Relaxed structures: LiNbO3

Films of LiNbO3 with (001) faces were cut to different thicknesses. Each has the bulk's composition, and bare surfaces. Indices refer to the conventional cell of the ordered crystal (C2/c). The in-plane lattice was held at the bulk's, and all atoms relaxed.

LiNbO3 (C2/c), relaxed in PBEsol (Quantum ESPRESSO):
{"group": "C2/c", "cell": {"a": 5.581, "b": 8.728, "c": 9.814, "beta": 93.4}, "sites": [["Li", "4e", 0, 0.2554, 0.25], ["Li", "4e", 0, 0.3692, 0.75], ["Nb", "8f", 0.2494, 0.0731, 0.5104], ["O", "8f", 0.061, 0.4541, 0.1173], ["O", "8f", 0.0787, 0.0796, 0.1001], ["O", "8f", 0.1946, 0.2499, 0.6247]]}

The (001) surface of LiNbO3 (C2/c), 4.9 Å film, relaxed in PBEsol (Quantum ESPRESSO):
10
Lattice="5.1801 -0.0013 0 -2.1727 4.7024 0 0 0 17.69" pbc="T T F"
O 2.874 0.29 7.235
O 3.219 3.382 7.235
Nb 1.464 3.411 7.552
O 0.452 1.829 8.253
Li 3.509 1.242 8.845
Li -1.363 4.358 8.845
O 1.694 3.771 9.437
Nb 0.682 2.189 10.138
O 1.445 0.608 10.455
O 4.107 2.217 10.455

The (001) surface of LiNbO3 (C2/c), 9.8 Å film, relaxed in PBEsol (Quantum ESPRESSO):
20
Lattice="5.1801 -0.0013 0 -2.1727 4.7024 0 0 0 22.5848" pbc="T T F"
O 1.1 3.172 5.702
Nb 1.941 4.377 6.647
O 3.196 3.469 7.558
O 2.9 0.308 7.82
Li 2.752 1.987 8.746
Li -0.509 3.905 8.838
O 4.104 2.322 10.069
O 1.553 2.926 10.084
O 0.895 0.189 10.298
Nb 0.377 1.774 11.186
Nb 2.946 3.421 11.399
O 4.601 0.304 12.287
O 1.771 2.269 12.501
O -0.781 2.873 12.516
Li 3.832 1.29 13.747
Li 0.571 3.208 13.838
O 2.596 0.185 14.764
O 0.128 1.726 15.027
Nb 1.382 0.818 15.938
O 2.223 2.023 16.882

The (001) surface of LiNbO3 (C2/c), 14.7 Å film, relaxed in PBEsol (Quantum ESPRESSO):
30
Lattice="5.1801 -0.0013 0 -2.1727 4.7024 0 0 0 27.4795" pbc="T T F"
O 1.123 3.153 5.7
Nb 1.964 4.359 6.645
O 3.215 3.45 7.559
O 2.919 0.291 7.814
Li 2.762 1.97 8.743
Li -0.472 3.87 8.836
O 4.115 2.29 10.064
O 1.551 2.929 10.086
O 0.91 0.161 10.283
Nb 0.395 1.739 11.172
Nb 2.971 3.399 11.395
O 4.563 0.269 12.262
O 1.858 2.143 12.445
O -0.701 2.893 12.506
Li 3.613 1.523 13.74
Li 0.798 3.324 13.74
O 2.733 0.163 14.974
O 2.314 2.856 15.035
O -0.03 1.188 15.217
Nb 1.641 1.32 16.085
Nb 2.068 4.354 16.307
O -1.463 4.55 17.197
O 3.127 0.746 17.415
O 1.472 2.806 17.393
Li -0.23 4.248 18.644
Li 2.851 2.109 18.736
O -0.739 2.671 19.666
O 1.697 1.077 19.92
Nb 0.347 1.832 20.834
O 1.09 3.1 21.78

The (001) surface of LiNbO3 (C2/c), 19.6 Å film, relaxed in PBEsol (Quantum ESPRESSO):
40
Lattice="5.1801 -0.0013 0 -2.1727 4.7024 0 0 0 32.3743" pbc="T T F"
O 1.078 3.194 5.694
Nb 1.918 4.4 6.64
O 3.169 3.49 7.554
O 2.873 0.331 7.808
Li 2.717 2.01 8.738
Li -0.517 3.91 8.831
O 4.071 2.329 10.058
O 1.508 2.966 10.083
O 0.866 0.198 10.279
Nb 0.349 1.776 11.168
Nb 2.927 3.437 11.39
O 4.519 0.306 12.256
O 1.812 2.18 12.442
O -0.748 2.927 12.502
Li 3.54 1.559 13.731
Li 0.751 3.326 13.748
O 2.698 0.171 14.966
O 2.304 2.857 15.038
O -0.064 1.192 15.207
Nb 1.6 1.318 16.089
Nb 2.039 4.371 16.285
O -1.477 4.499 17.168
O 1.335 2.832 17.336
O 3.114 0.815 17.409
Li 2.888 2.363 18.626
Li 0.1 4.13 18.643
O -0.793 2.763 19.872
O 1.827 3.509 19.932
O 1.293 0.68 20.118
Nb 0.712 2.252 20.984
Nb 3.29 3.913 21.206
O -0.234 0.79 22.096
O 2.132 2.723 22.291
O -0.432 3.36 22.316
Li 4.156 1.779 23.544
Li 0.923 3.679 23.637
O 2.939 0.655 24.566
O 0.47 2.199 24.82
Nb 1.721 1.289 25.735
O 2.561 2.495 26.68
